Computed properties of Lu2Cu2SrPbTe6 (Amm2)

Lu2Cu2SrPbTe6 was built from LuCuPbSe3 (Cmcm) by replacing 50% of the Pb by Sr in an ordered pattern, then replacing Se by Te.

How was it computed?
Structure relaxed by HSE06 in our DFT code. Relaxed separately: r2SCAN (our DFT code) and the machine-learned potential MACE-MPA-0.

Computing times, on virtual CPUs of a shared AMD EPYC server
Method | k-points | One run
HSE06 (our DFT code) | 6×6×2 | 93 s on 6 CPUs
r2SCAN (our DFT code) | 6×6×2 | 2.3 min on 1 CPU
r2SCAN+rVV10 (our DFT code) | 6×6×2 | 45 s on 2 CPUs
MS-PBEl (VASP) | 6×6×2 | not given
HISS (our DFT code) | 4×4×1 | 80 s on 2 CPUs
MACE-MPA-0 | n/a | under 1 s on 1 CPU
One run is the wall time to compute the 12-atom cell from scratch, at fixed geometry with those k-points, plus any analysis of its bands, orbitals and charges, which differs between methods.

Spin-orbit coupling is left out of the properties listed below, though the crystal holds Pb and Te.

Where are the atoms?
data_Lu2Cu2SrPbTe6
_symmetry_space_group_name_H-M 'Amm2'
_symmetry_Int_Tables_number 38
_cell_length_a 11.167
_cell_length_b 4.301
_cell_length_c 14.45
_cell_angle_alpha 90
_cell_angle_beta 90
_cell_angle_gamma 90
loop_
_atom_site_label
_atom_site_fract_x
_atom_site_fract_y
_atom_site_fract_z
Cu1 0.5 0 0.5293
Cu2 0 0 0.472
Te1 0.5 0 0.9199
Te2 0 0 0.0831
Te3 0.1861 0 0.3587
Te4 0.3102 0 0.6385
Lu1 0.2486 0 0.9999
Sr1 0.5 0 0.2427
Pb1 0 0 0.7587

What does the calculation predict?
Property | HSE06 | r2SCAN | MACE-MPA-0
Band gap (eV) | 1.37 | 0.99 | n/a
Formation energy (eV/atom) | −1.113 | −1.085 | −0.951
Volume per atom (Å³) | 28.92 | 28.87 | 29.20
Harmonic-mean electron mass (m_e) | n/a | 0.490 | n/a
Harmonic-mean hole mass (m_e) | n/a | 0.66 | n/a
Highest TO phonon at Γ (cm⁻¹) | n/a | n/a | 146

In HSE06 the gap is indirect. In GPAW, PBEsol gives a harmonic-mean electron mass of 0.401 m_e (while in our DFT code it gives 0.454 m_e).

What is known of its stability?
At 0 K, PBEsol in our DFT code finds almost no stiffness against one strain.